Orthorhombic In3GaP3Bi from first principles

This crystal was built from In3GaP3Sb (Pmm2; itself made from InP by substitution) by replacing Sb by Bi.

Method
We optimised the atoms and lattice with plane-wave PBEsol in VASP, keeping the symmetry. For comparison we relaxed it with the machine-learned potential PET-MAD-S 1.6.

Computing times, on virtual CPUs of a shared server
Method | k-points | One run
PBEsol (VASP) | 9×5×7 | 3.9 min on 2 CPUs
r2SCAN (VASP) | 9×5×7 | 6.1 min on 4 CPUs
PET-MAD-S 1.6 | n/a | under 1 s on 1 CPU
One run is the wall time to compute the 8-atom cell from scratch, at fixed geometry with those k-points, plus any analysis of its bands, orbitals and charges, which differs between methods.

The density of states is a broadened average over interpolated bands, and can be 20% or more from the value at the Fermi level itself. The formation energy's elemental references include orthorhombic P.

Structure
data_In3GaP3Bi
_symmetry_space_group_name_H-M 'Pmm2'
_symmetry_Int_Tables_number 25
_cell_length_a 4.18
_cell_length_b 8.494
_cell_length_c 5.964
_cell_angle_alpha 90
_cell_angle_beta 90
_cell_angle_gamma 90
loop_
_atom_site_label
_atom_site_fract_x
_atom_site_fract_y
_atom_site_fract_z
P1 0 0.2766 0.2376
P2 0.5 0.5 0.7796
Ga1 0 0.5 0.9907
In1 0 0 0.0508
In2 0.5 0.284 0.4851
Bi1 0.5 0 0.7335

Properties
Method | Formation energy (eV/atom) | Volume per atom (Å³) | Bulk modulus (GPa) | Density of states at E_F (states/eV per atom)
PBEsol | −0.106 | 26.47 | n/a | 0.07
PET-MAD-S 1.6 | −0.247 | 26.72 | 57 | n/a

It has no band gap in PBEsol. The tight-binding model GFN1-xTB has no result, as it failed a test of convergence.

Stability
At 0 K, PET-MAD-S 1.6 finds no imaginary vibration in a supercell of 32 atoms.